Relaxed structures: TiAg2F8

In TiAg2F8, a fraction x of the Ag atoms was replaced by Cu. Every composition used one cell of 11 atoms with 2 of these sites, and the atoms and the lattice relaxed.

TiAg2F8 (P-3m1), unstable to distortion according to a learned potential, relaxed in PBEsol (Quantum ESPRESSO):
{"group": "P-3m1", "cell": {"a": 6.527, "c": 4.143}, "sites": [["Ag", "2d", "1/3", "2/3", 0.2426], ["F", "2d", "1/3", "2/3", 0.7432], ["F", "6i", 0.1387, 0.2774, 0.2456], ["Ti", "1a", 0, 0, 0]]}

TiAg2F8 (P-3m1), unstable to distortion according to a learned potential, relaxed in mBEEF (VASP):
{"group": "P-3m1", "cell": {"a": 6.596, "c": 4.153}, "sites": [["Ag", "2d", "1/3", "2/3", 0.2457], ["F", "2d", "1/3", "2/3", 0.746], ["F", "6i", 0.1377, 0.2755, 0.2441], ["Ti", "1a", 0, 0, 0]]}

TiAg2F8 (P-3m1), unstable to distortion according to a learned potential, relaxed in BLYP (SIESTA):
{"group": "P-3m1", "cell": {"a": 6.726, "c": 4.296}, "sites": [["Ag", "2d", "1/3", "2/3", 0.2362], ["F", "2d", "1/3", "2/3", 0.7376], ["F", "6i", 0.1367, 0.2733, 0.2437], ["Ti", "1a", 0, 0, 0]]}

TiCuAgF8 (P3m1), spin-polarized, unstable to distortion according to a learned potential, relaxed in mBEEF (VASP):
{"group": "P3m1", "cell": {"a": 6.411, "c": 4.074}, "sites": [["Ag", "1c", "2/3", "1/3", 0.7504], ["Cu", "1b", "1/3", "2/3", 0.2643], ["F", "1b", "1/3", "2/3", 0.7374], ["F", "1c", "2/3", "1/3", 0.2502], ["F", "3d", 0.1501, 0.3001, 0.2412], ["F", "3d", 0.2708, 0.1354, 0.7521], ["Ti", "1a", 0, 0, 0.0179]]}

TiCuAgF8 (P3m1), spin-polarized, unstable to distortion according to a learned potential, relaxed in BLYP (SIESTA):
{"group": "P3m1", "cell": {"a": 6.528, "c": 4.182}, "sites": [["Ag", "1c", "2/3", "1/3", 0.7589], ["Cu", "1b", "1/3", "2/3", 0.2338], ["F", "1b", "1/3", "2/3", 0.7401], ["F", "1c", "2/3", "1/3", 0.2581], ["F", "3d", 0.1497, 0.2994, 0.2434], ["F", "3d", 0.269, 0.1345, 0.7533], ["Ti", "1a", 0, 0, 0.019]]}

TiCu2F8 (P-3m1), spin-polarized, unstable to distortion according to a learned potential, relaxed in PBEsol (Quantum ESPRESSO) (doubtful):
{"group": "P-3m1", "cell": {"a": 6.188, "c": 3.878}, "sites": [["Cu", "2d", "1/3", "2/3", 0.2468], ["F", "2d", "1/3", "2/3", 0.7478], ["F", "6i", 0.1494, 0.2987, 0.2503], ["Ti", "1a", 0, 0, 0]]}

TiCu2F8 (P-3m1), spin-polarized, unstable to distortion according to a learned potential, relaxed in mBEEF (VASP):
{"group": "P-3m1", "cell": {"a": 6.253, "c": 3.932}, "sites": [["Cu", "2d", "1/3", "2/3", 0.2675], ["F", "2d", "1/3", "2/3", 0.7605], ["F", "6i", 0.1476, 0.2953, 0.2486], ["Ti", "1a", 0, 0, 0]]}

TiCu2F8 (P-3m1), spin-polarized, unstable to distortion according to a learned potential, relaxed in BLYP (SIESTA) (doubtful):
{"group": "P-3m1", "cell": {"a": 6.349, "c": 4.036}, "sites": [["Cu", "2d", "1/3", "2/3", 0.2411], ["F", "2d", "1/3", "2/3", 0.7439], ["F", "6i", 0.1474, 0.2948, 0.2489], ["Ti", "1a", 0, 0, 0]]}
